Relaxed structures: HfGeTi2O8

Hydrostatic pressure was applied to HfGeTi2O8. The atoms and the lattice relaxed at each pressure.

HfGeTi2O8 (P422), at 5 GPa, relaxed in PBE (VASP):
{"group": "P422", "cell": {"a": 4.953, "c": 4.84}, "sites": [["Ge", "1c", 0.5, 0.5, 0], ["Hf", "1a", 0, 0, 0], ["O", "8p", 0.206, 0.3046, 0.2417], ["Ti", "2f", 0, 0.5, 0.5]]}

HfGeTi2O8 (P422), at 10 GPa, relaxed in PBE (VASP):
{"group": "P422", "cell": {"a": 4.915, "c": 4.811}, "sites": [["Ge", "1c", 0.5, 0.5, 0], ["Hf", "1a", 0, 0, 0], ["O", "8p", 0.2079, 0.3036, 0.2419], ["Ti", "2f", 0, 0.5, 0.5]]}

HfGeTi2O8 (P422), at 15 GPa, relaxed in PBE (VASP):
{"group": "P422", "cell": {"a": 4.881, "c": 4.785}, "sites": [["Ge", "1c", 0.5, 0.5, 0], ["Hf", "1a", 0, 0, 0], ["O", "8p", 0.2095, 0.3027, 0.2422], ["Ti", "2f", 0, 0.5, 0.5]]}

HfGeTi2O8 (P422), at 20 GPa, relaxed in PBE (VASP):
{"group": "P422", "cell": {"a": 4.849, "c": 4.76}, "sites": [["Ge", "1c", 0.5, 0.5, 0], ["Hf", "1a", 0, 0, 0], ["O", "8p", 0.2111, 0.3017, 0.2425], ["Ti", "2f", 0, 0.5, 0.5]]}
